Hf3PtZn2 (P-3m1)

Hf3PtZn2 was derived from Sc3PtZn2 (P-3m1) by replacing Sc by Hf.

The DFT code relaxed the cell in r2SCAN, with the DFT code's soft PAW datasets, plane waves to 500 eV, Gaussian smearing of 0.1 eV. A copy was also relaxed with the hybrid HSE06.

Computing times, on virtual CPUs of a shared AMD EPYC server
Method | k-points | One run
r2SCAN | 9×9×6 | 57 s on 1 CPU
r2SCAN+D3(BJ)-ATM | 9×9×6 | 33 s on 1 CPU
HSE06 | 7×7×5 | 47 s on 4 CPUs
One run is the wall time to compute the 6-atom cell from scratch, at fixed geometry with those k-points, plus any analysis of its bands, orbitals and charges, which differs between methods.

A machine-learned potential finds that this structure, once disturbed, distorts and gains at least 19 meV per atom. The plasma energy is the unscreened one, from the bands' slopes on the Fermi surface, which was sampled on a fine grid of its own, and not on the k-mesh. It is not the plasmon's energy, which is shifted by transitions between bands. Among metals that have been measured, Drude fits to optical data mostly come within 10% of such values for simple and noble metals. They are up to about 40% lower for transition metals and their compounds, and lower still for strongly correlated ones. The mean over directions is a root mean square. Spin-orbit coupling can matter with Hf and Pt: in tests on metals with 5d elements, it lowered the plasma energy by 5% typically and 17% at most. The product ρλ of resistivity and mean free path follows from the Fermi surface alone, which was sampled on a fine grid of its own, and not on the k-mesh. It assumes one mean free path λ for all electrons, and gives neither ρ nor λ by itself. The smaller it is, the less resistivity a thin film's or wire's surfaces add. As a guide to real films it is rough: among metals that have been measured, fits to resistivity against thickness match it for some, and are larger for most, at times tenfold. The mean over directions is a harmonic one. Spin-orbit coupling can matter with Hf and Pt: in tests on W and Pt, it raised ρλ by 10 to 25%. HSE06 tends to make a metal's bands too wide and its moments too large, so a GGA is often nearer to measurement.

The crystal is trigonal (P-3m1). Its primitive cell in fractional coordinates:
a, b, c = 4.68, 4.68, 5.667 Å; α, β, γ = 90°, 90°, 120°
Hf 0 0 0
Hf 0.3333 0.6667 0.3294
Hf 0.6667 0.3333 0.6706
Zn 0.3333 0.6667 0.8349
Zn 0.6667 0.3333 0.1651
Pt 0 0 0.5

At 0 K, PBEsol in a DFT program finds a vibration that is very soft or unstable.

Property | Method and value
Formation energy (eV/atom) | r2SCAN gives −0.442, HSE06 gives −0.418
Volume per atom (Å³) | r2SCAN gives 17.91, HSE06 gives 18.20
Drude plasma energy (mean over directions), in eV | r2SCAN gives 3.49
Resistivity times mean free path, ρλ (mean over directions), in 10⁻¹⁶ Ω m² | r2SCAN gives 12.8

It has no band gap in r2SCAN. It has none in HSE06 either.